Crystal record: In4Te2SeS (Cm)

The starting structure is that of InSe (R3m), with 1/2 of the Se replaced by Te and 1/4 of the Se replaced by S in one ordered arrangement.

GPAW relaxed the cell in PBE+D3(BJ), with GPAW's PBE PAW data sets, plane waves to 550 eV, Gaussian smearing of 0.02 eV, D3(BJ) dispersion. That geometry also served for the hybrid HSE06 (VASP). A copy was also relaxed with the machine-learned potential PET-MAD-S 1.6+D3(BJ).

Computing times, on virtual CPUs of a shared server
Method | k-points | One run
PBE+D3(BJ) (GPAW) | 7×4×7 | 2.7 min on 8 CPUs
r2SCAN+D3(BJ) (VASP) | 7×4×7 | not given
HSE06 (VASP) | 4×2×4 | not given
PET-MAD-S 1.6+D3(BJ) | n/a | under 1 s on 1 CPU
One run is the wall time to compute the 8-atom cell from scratch, at fixed geometry with those k-points, plus any analysis of its bands, orbitals and charges, which differs between methods.

Spin-orbit coupling is left out of the properties listed below, though the crystal holds Te. The formation energy's elemental references include the S8 molecule.

Band gap (eV): PBE+D3(BJ) gives 0.19, HSE06 gives 0.74
Formation energy (eV/atom): PBE+D3(BJ) gives −0.384, PET-MAD-S 1.6+D3(BJ) gives −0.558
Volume per atom (Å³): PBE+D3(BJ) gives 30.94, PET-MAD-S 1.6+D3(BJ) gives 31.24
Bulk modulus (GPa): PET-MAD-S 1.6+D3(BJ) gives 28

At 0 K, PET-MAD-S 1.6+D3(BJ) finds no imaginary vibration in a supercell of 16 atoms.

data_In4Te2SeS
_symmetry_space_group_name_H-M 'Cm'
_symmetry_Int_Tables_number 8
_cell_length_a 16.918
_cell_length_b 4.132
_cell_length_c 7.152
_cell_angle_alpha 90
_cell_angle_beta 98.02
_cell_angle_gamma 90
loop_
_atom_site_label
_atom_site_fract_x
_atom_site_fract_y
_atom_site_fract_z
S1 0.2366 0 0.4118
Se1 0.744 0 0.9147
In1 0.1717 0 0.063
In2 0.0058 0 0.0047
In3 0.6729 0 0.5519
In4 0.5068 0 0.4992
Te1 0.9164 0 0.3076
Te2 0.4189 0 0.8048